Trigonal CuGaSi2O6 from first principles

This crystal was built from CuGaSn2O6 (R3; itself made from CdSnO3 by substitution) by replacing Sn by Si.

Method
r2SCAN: meta-GGA DFT (VASP), gave the structure
HSE06: hybrid DFT (VASP), at the r2SCAN geometry
PBEsol: plane-wave DFT (VASP), relaxed for itself
MACE-MPA-0: machine-learned potential, relaxed for itself

Computing times, on virtual CPUs of a shared Intel Xeon server
Method | k-points | One run
r2SCAN (VASP) | 8×8×8 | 3.4 min on 6 CPUs
PBEsol (VASP) | 8×8×8 | 2.2 min on 2 CPUs
LAK (VASP) | 8×8×8 | 6.2 min on 4 CPUs
HSE06 (VASP) | 4×4×4 | 11 min on 12 CPUs
MACE-MPA-0 | n/a | under 1 s on 1 CPU
One run is the wall time to compute the 10-atom cell from scratch, at fixed geometry with those k-points, plus any analysis of its bands, orbitals and charges, which differs between methods.

Properties
Property | Method and value
Band gap (eV) | r2SCAN gives 0.71, HSE06 gives 2.36, PBEsol gives 0.29
Formation energy (eV/atom) | r2SCAN gives −2.200, PBEsol gives −2.103, MACE-MPA-0 gives −2.082
Volume per atom (Å³) | r2SCAN gives 8.90, PBEsol gives 8.94, MACE-MPA-0 gives 9.36
Bulk modulus (GPa) | MACE-MPA-0 gives 184
Harmonic-mean electron mass (m_e) | r2SCAN gives 0.372

In r2SCAN the gap is indirect; the valence edge is mainly Cu d; the conduction edge is mainly Ga s and O s.

Stability
At 0 K, MACE-MPA-0 finds no imaginary vibration in a supercell of 80 atoms.

Structure
The crystal is trigonal (R3). Its primitive cell in extended XYZ format, in Å:
10
Lattice="2.3764 -1.372 -4.551 -2.3764 -1.372 -4.551 0 2.744 -4.551" pbc="T T T"
O 0.864 -1.45 -7.768
O -0.907 -1.671 -5.79
O 1.9 0.05 -5.79
O -1.688 -0.023 -7.768
O 0.824 1.473 -7.768
O -0.993 1.621 -5.79
Cu 0 0 -5.249
Ga 0 0 -8.735
Si 0 0 -11.453
Si 0 0 -2.153

Ga has 6 O at 1.94 to 2.13 Å; Si has 6 O at 1.76 to 1.85 Å; Cu has 3 O at 1.98 Å.